Relaxed structures: Zr2AgCuSi4

A uniaxial stress strained Zr2AgCuSi4 along [110]. Positive strain is tensile. The atoms and the rest of the lattice relaxed, so that the only stress is the imposed one.

Zr2AgCuSi4 (P-4m2), -1% uniaxial strain along [110], relaxed in PBEsol (VASP):
{"group": "C222", "cell": {"a": 5.204, "b": 5.259, "c": 9.209}, "sites": [["Ag", "2a", 0, 0, 0], ["Cu", "2b", 0, 0.5, 0], ["Si", "2c", 0, 0.5, 0.5], ["Si", "2d", 0, 0, 0.5], ["Si", "4k", 0.25, 0.25, 0.1884], ["Zr", "4k", 0.25, 0.25, 0.7283]]}

Zr2AgCuSi4 (P-4m2), -0.5% uniaxial strain along [110], relaxed in PBEsol (VASP):
{"group": "C222", "cell": {"a": 5.23, "b": 5.258, "c": 9.188}, "sites": [["Ag", "2a", 0, 0, 0], ["Cu", "2b", 0, 0.5, 0], ["Si", "2c", 0, 0.5, 0.5], ["Si", "2d", 0, 0, 0.5], ["Si", "4k", 0.25, 0.25, 0.1885], ["Zr", "4k", 0.25, 0.25, 0.7285]]}

Zr2AgCuSi4 (P-4m2), +0.5% uniaxial strain along [110], relaxed in PBEsol (VASP):
{"group": "C222", "cell": {"a": 5.255, "b": 5.283, "c": 9.148}, "sites": [["Ag", "2a", 0, 0, 0], ["Cu", "2b", 0, 0.5, 0], ["Si", "2c", 0, 0.5, 0.5], ["Si", "2d", 0, 0, 0.5], ["Si", "4k", 0.25, 0.25, 0.8113], ["Zr", "4k", 0.25, 0.25, 0.271]]}

Zr2AgCuSi4 (P-4m2), +1% uniaxial strain along [110], relaxed in PBEsol (VASP):
{"group": "C222", "cell": {"a": 5.253, "b": 5.309, "c": 9.128}, "sites": [["Ag", "2a", 0, 0, 0], ["Cu", "2b", 0, 0.5, 0], ["Si", "2c", 0, 0.5, 0.5], ["Si", "2d", 0, 0, 0.5], ["Si", "4k", 0.25, 0.25, 0.8113], ["Zr", "4k", 0.25, 0.25, 0.2708]]}

Zr2AgCuSi4 (P-4m2), +1% uniaxial strain along [110], other dimensions held, relaxed in PBEsol (VASP):
{"group": "C222", "cell": {"a": 5.256, "b": 5.309, "c": 9.168}, "sites": [["Ag", "2a", 0, 0, 0], ["Cu", "2b", 0, 0.5, 0], ["Si", "2c", 0, 0.5, 0.5], ["Si", "2d", 0, 0, 0.5], ["Si", "4k", 0.25, 0.25, 0.8118], ["Zr", "4k", 0.25, 0.25, 0.2711]]}
